Crystal record: PbAl2C2 (P-3m1)

PbAl2C2 was derived from MgAl2C2 (P-3m1) by replacing Mg by Pb.

The geometry is from r2SCAN (VASP, 520 eV cutoff) under symmetry constraints. Values from PBEsol (Quantum ESPRESSO), the machine-learned potential SevenNet-l3i5 and LAK (VASP) follow a separate relaxation.

Computing times, on virtual CPUs of a shared server
Method | k-points | One run
r2SCAN (VASP) | 13×13×7 | not given
r2SCAN (GPAW) | 13×13×7 | 2.5 min on 4 CPUs
PBEsol (Quantum ESPRESSO) | 13×13×7 | not given
LAK (VASP) | 13×13×7 | not given
SevenNet-l3i5 | n/a | under 1 s on 1 CPU
One run is the wall time to compute the 5-atom cell from scratch, at fixed geometry with those k-points, plus any analysis of its bands, orbitals and charges, which differs between methods.

A machine-learned potential finds that this structure, once disturbed, distorts and gains at least 15 meV per atom. The density of states is a broadened average over interpolated bands, and can be 20% or more from the value at the Fermi level itself. The formation energy's elemental references include diamond-cubic C.

The crystal is trigonal (P-3m1). Its primitive cell in extended XYZ format, in Å:
5
Lattice="3.4552 0 0 -1.7276 2.9923 0 0 0 6.9212" pbc="T T T"
C 0 1.995 2.21
C 1.728 0.997 4.711
Pb 0 0 0
Al 1.728 0.997 2.543
Al 0 1.995 4.379

Formation energy (eV/atom): r2SCAN gives 0.269, PBEsol gives 0.374, SevenNet-l3i5 gives 0.366, LAK gives 0.330
Volume per atom (Å³): r2SCAN gives 14.31, PBEsol gives 14.15, SevenNet-l3i5 gives 14.79, LAK gives 14.60
Bulk modulus (GPa): SevenNet-l3i5 gives 107
Density of states at E_F (states/eV per atom): r2SCAN gives 0.21, PBEsol gives 0.22, LAK gives 0.21

It has no band gap in r2SCAN, and the states at the Fermi level are mainly C p and Pb p.

At 0 K, SevenNet-l3i5 finds it unstable, with imaginary vibration at the zone centre (down to 205i cm⁻¹). In r2SCAN it is unstable against its elements.